Crystal record: Tl4BiSb3 (I4/mmm)

Tl4BiSb3 was built from InBi (P4/nmm) by replacing 75% of the Bi by Sb in an ordered pattern, then replacing In by Tl.

The geometry is from rVV10 (our DFT code, 420 eV cutoff) under symmetry constraints. Values from the hybrid HSE06+D3(BJ) (our DFT code) and r2SCAN+D3(BJ) (our DFT code) follow a separate relaxation.

Computing times, on virtual CPUs of a shared AMD EPYC server
Method | k-points | One run
rVV10 (our DFT code) | 8×8×8 | 72 s on 1 CPU
v2-sregTM (VASP) | 8×8×8 | not given
r2SCAN+D3(BJ) (our DFT code) | 8×8×8 | 52 s on 1 CPU
HSE06+D3(BJ) (our DFT code) | 7×7×7 | 1.7 min on 12 CPUs
One run is the wall time to compute the 8-atom cell from scratch, at fixed geometry with those k-points, plus any analysis of its bands, orbitals and charges, which differs between methods.

A machine-learned potential finds that this structure, once disturbed, distorts and gains at least 8 meV per atom. rVV10: This metal's shear constants change too much with the k-mesh or smearing to give. HSE06+D3(BJ) (our DFT code): In tests on layered crystals, this functional made a layer's own lattice about 1% too small, and put the layers about 3% too close. HSE06+D3(BJ) tends to make a metal's bands too wide and its moments too large, so a GGA is often nearer to measurement. The density of states is a broadened average over interpolated bands, and can be 20% or more from the value at the Fermi level itself. The geometry comes from the rVV10 functional, which tends to make lattice constants too large, by up to about 3%.

The crystal is tetragonal (I4/mmm). Its primitive cell in POSCAR format:
Tl4BiSb3
1.0
4.7496 0 5.5863
0 4.7496 5.5863
-4.7496 0 5.5863
Tl Sb Bi
4 3 1
Direct
0 0 0
0.5 0 0.5
0 0.5 0.5
0.5 0.5 0
0.5 0 0
0 0 0.5
0 0.5 0
0.5 0.5 0.5

At 0 K, rVV10 finds it unstable, with imaginary vibration at the zone centre (down to 83i cm⁻¹). In rVV10 it is unstable against its elements.

Formation energy (eV/atom): rVV10 gives 0.053, HSE06+D3(BJ) gives 0.053, r2SCAN+D3(BJ) gives 0.063
Volume per atom (Å³): rVV10 gives 31.51, HSE06+D3(BJ) gives 27.65, r2SCAN+D3(BJ) gives 29.98
Bulk modulus (GPa): rVV10 gives 37, r2SCAN+D3(BJ) gives 42
Density of states at E_F (states/eV per atom): rVV10 gives 0.55, HSE06+D3(BJ) gives 0.38, r2SCAN+D3(BJ) gives 0.38
Highest phonon at Γ (cm⁻¹): rVV10 gives 83, HSE06+D3(BJ) gives 100, r2SCAN+D3(BJ) gives 91

It has no band gap in rVV10. It has none in HSE06+D3(BJ) either.